Tetragonal SrAgSi from first principles

The starting structure is a calculated one from the Alexandria database (agm003602674).

Structure relaxed by r2SCAN in our DFT code. Relaxed separately: the hybrid HSE06 (our DFT code).

Computing times, on virtual CPUs of a shared AMD EPYC server
Method | k-points | One run
r2SCAN (our DFT code) | 8×8×8 | 76 s on 1 CPU
r2SCAN+D3(BJ) (VASP) | 8×8×8 | not given
TM (VASP) | 8×8×8 | not given
HSE12s (our DFT code) | 7×7×7 | 69 s on 6 CPUs
HSE06 (our DFT code) | 7×7×7 | 75 s on 6 CPUs
One run is the wall time to compute the 6-atom cell from scratch, at fixed geometry with those k-points, plus any analysis of its bands, orbitals and charges, which differs between methods.

The plasma energy is the unscreened one, from the bands' slopes on the Fermi surface, which was sampled on a fine grid of its own, and not on the k-mesh. It is not the plasmon's energy, which is shifted by transitions between bands. Among metals that have been measured, Drude fits to optical data mostly come within 10% of such values for simple and noble metals. They are up to about 40% lower for transition metals and their compounds, and lower still for strongly correlated ones. The mean over directions is a root mean square. The resistivity is only the part that phonons cause in a perfect, ordered crystal, by the Boltzmann equation with harmonic phonons and no thermal expansion. In tests, half of 74 compounds measured 1.1 to 2 times r2SCAN's value, or 1.2 to 2.1 times PBEsol's, in part from their defects. A quarter measured more, carbides often several times as much, and a few about a third less than was computed. With a mean free path under about 3 nm a real metal's resistivity begins to saturate. That is left out, and may be why PBEsol puts titanium's and vanadium's about 25% high. Vanadium's is 60% high in r2SCAN, which makes its coupling too strong. The mean over directions is the inverse of the mean conductivity, and is near a polycrystal's value. HSE06 tends to make a metal's bands too wide and its moments too large, so a GGA is often nearer to measurement.

data_SrAgSi
_symmetry_space_group_name_H-M 'I-4m2'
_symmetry_Int_Tables_number 119
_cell_length_a 4.459
_cell_length_b 4.459
_cell_length_c 15.173
_cell_angle_alpha 90
_cell_angle_beta 90
_cell_angle_gamma 90
loop_
_atom_site_label
_atom_site_fract_x
_atom_site_fract_y
_atom_site_fract_z
Si1 0.5 0 0.1731
Sr1 0 0 0
Sr2 0 0.5 0.25
Ag1 0 0 0.4088

Method | Formation energy (eV/atom) | Volume per atom (Å³) | Resistivity from phonons at 300 K (mean over directions), in μΩ cm | Drude plasma energy (mean over directions), in eV
r2SCAN | −0.364 | 25.14 | 143.8 | 2.81
HSE06 | −0.295 | 25.50 | n/a | n/a

It has no band gap in r2SCAN. It has none in HSE12s or HSE06 either. PBEsol in our DFT code disagrees on the resistivity from phonons at 300 K (mean over directions), giving 101.6 μΩ cm.

At 0 K, r2SCAN finds no imaginary vibration in a supercell of 162 atoms.